Relaxed structures: LaIrAl6

In LaIrAl6, every Ir atom was replaced by Co or Cu. Each began in the structure of LaIrAl6, and the atoms and the lattice relaxed within its symmetry.

LaIrAl6 (P4/mmm), relaxed in LAK (VASP):
{"group": "P4/mmm", "cell": {"a": 4.31, "c": 8.422}, "sites": [["Al", "2h", 0.5, 0.5, 0.1495], ["Al", "4i", 0, 0.5, 0.3384], ["Ir", "1b", 0, 0, 0.5], ["La", "1a", 0, 0, 0]]}

LaCoAl6 (P4/mmm), relaxed in LAK (VASP):
{"group": "P4/mmm", "cell": {"a": 4.246, "c": 8.339}, "sites": [["Al", "2h", 0.5, 0.5, 0.1511], ["Al", "4i", 0, 0.5, 0.344], ["Co", "1b", 0, 0, 0.5], ["La", "1a", 0, 0, 0]]}

LaCoAl6 (P4/mmm), relaxed in r2SCAN-L (VASP):
{"group": "P4/mmm", "cell": {"a": 4.196, "c": 8.33}, "sites": [["Al", "2h", 0.5, 0.5, 0.1502], ["Al", "4i", 0, 0.5, 0.3441], ["Co", "1b", 0, 0, 0.5], ["La", "1a", 0, 0, 0]]}

LaCuAl6 (P4/mmm), relaxed in LAK (VASP):
{"group": "P4/mmm", "cell": {"a": 4.383, "c": 8.127}, "sites": [["Al", "2h", 0.5, 0.5, 0.1559], ["Al", "4i", 0, 0.5, 0.3358], ["Cu", "1b", 0, 0, 0.5], ["La", "1a", 0, 0, 0]]}

LaCuAl6 (P4/mmm), relaxed in r2SCAN-L (VASP):
{"group": "P4/mmm", "cell": {"a": 4.339, "c": 8.091}, "sites": [["Al", "2h", 0.5, 0.5, 0.1552], ["Al", "4i", 0, 0.5, 0.3358], ["Cu", "1b", 0, 0, 0.5], ["La", "1a", 0, 0, 0]]}
